Relaxed structures: InGaAlAs3

One point defect at a time was put into InGaAlAs3: In-on-Ga antisite; As vacancy (next to 2 Al, 1 Ga and 1 In). The perfect cell has 36 atoms. Its lattice was held, and the atoms relaxed.

InGaAlAs3 (Cm), relaxed in PBE (GPAW):
{"group": "Cm", "cell": {"a": 13.797, "b": 4.162, "c": 5.889, "beta": 115.24}, "sites": [["Al", "2a", 0.3354, 0, 0.3357], ["As", "2a", 0.1675, 0, 0.943], ["As", "2a", 0.3408, 0.5, 0.5764], ["As", "2a", 0.4918, 0, 0.2314], ["Ga", "2a", 0.4977, 0.5, 0.9972], ["In", "2a", 0.1667, 0.5, 0.6662]]}

A neutral In-on-Ga antisite in InGaAlAs3 (Cm), 36-atom cell, relaxed in PBE (GPAW):
36
Lattice="6.9009 -6.2424 -0.0039 -6.9009 -6.2424 0.0039 5.0248 0 -10.6533" pbc="T T T"
Ga 5.058 -8.301 -10.643
In -1.848 -6.242 -10.636
Ga 5.058 -4.184 -10.643
As 4.478 -10.303 -9.274
As 4.536 -6.242 -9.326
As 4.478 -2.181 -9.274
In 8.758 -8.341 -8.871
In 1.918 -6.242 -8.862
In 8.758 -4.144 -8.871
As 1.167 -8.311 -7.402
As 8.091 -6.242 -7.415
As 1.167 -4.174 -7.402
Al 5.613 -10.391 -7.089
Al 5.637 -6.242 -7.108
Al 5.613 -2.094 -7.089
As 4.968 -8.315 -5.884
As -1.94 -6.242 -5.89
As 4.968 -4.17 -5.884
Ga 2.534 -8.322 -5.315
Ga -4.361 -6.242 -5.313
Ga 2.534 -4.163 -5.315
As 2.013 -10.407 -4.007
As 1.973 -6.242 -4.017
As 2.013 -2.078 -4.007
In -0.613 -10.399 -3.577
In -0.644 -6.242 -3.561
In -0.613 -2.086 -3.577
As 5.509 -6.242 -2.195
As -1.302 -8.335 -2.096
As -1.302 -4.15 -2.096
Al 3.148 -10.39 -1.799
Al 3.08 -6.242 -1.805
Al 3.148 -2.095 -1.799
As 2.465 -8.325 -0.563
As -4.308 -6.242 -0.58
As 2.465 -4.16 -0.563

A neutral As vacancy (next to 2 Al, 1 Ga and 1 In) in InGaAlAs3 (Cm), 36-atom cell, spin-polarized, relaxed in PBE (GPAW):
35
Lattice="6.9009 -6.2424 -0.0039 -6.9009 -6.2424 0.0039 5.0248 0 -10.6533" pbc="T T T"
Ga -1.846 -6.242 -10.62
As 4.522 -10.401 -9.308
As 4.549 -6.242 -9.311
As 4.522 -2.084 -9.308
In 8.79 -8.314 -8.866
In 1.898 -6.242 -8.887
In 8.79 -4.171 -8.866
As 1.198 -8.31 -7.384
As 1.198 -4.175 -7.384
As 8.189 -6.242 -7.344
Al 5.657 -10.335 -7.096
Al 5.693 -6.242 -7.09
Al 5.657 -2.15 -7.096
As 4.986 -8.303 -5.838
As 4.986 -4.182 -5.838
Ga 2.539 -8.267 -5.269
Ga 2.539 -4.218 -5.269
Ga -4.278 -6.242 -5.182
In -1.053 -6.242 -4.184
As 2.034 -10.364 -3.967
As 1.797 -6.242 -4
As 2.034 -2.121 -3.967
In -0.623 -10.383 -3.487
In -0.623 -2.102 -3.487
As -1.289 -8.185 -2.185
As -1.289 -4.3 -2.185
As 5.545 -6.242 -2.071
Al -3.723 -8.341 -1.76
Al 3.05 -6.242 -1.817
Al -3.723 -4.144 -1.76
As -4.428 -6.242 -0.564
As 2.475 -8.319 -0.545
As 2.475 -4.166 -0.545
Ga 0.026 -8.291 -0.035
Ga 0.026 -4.194 -0.035
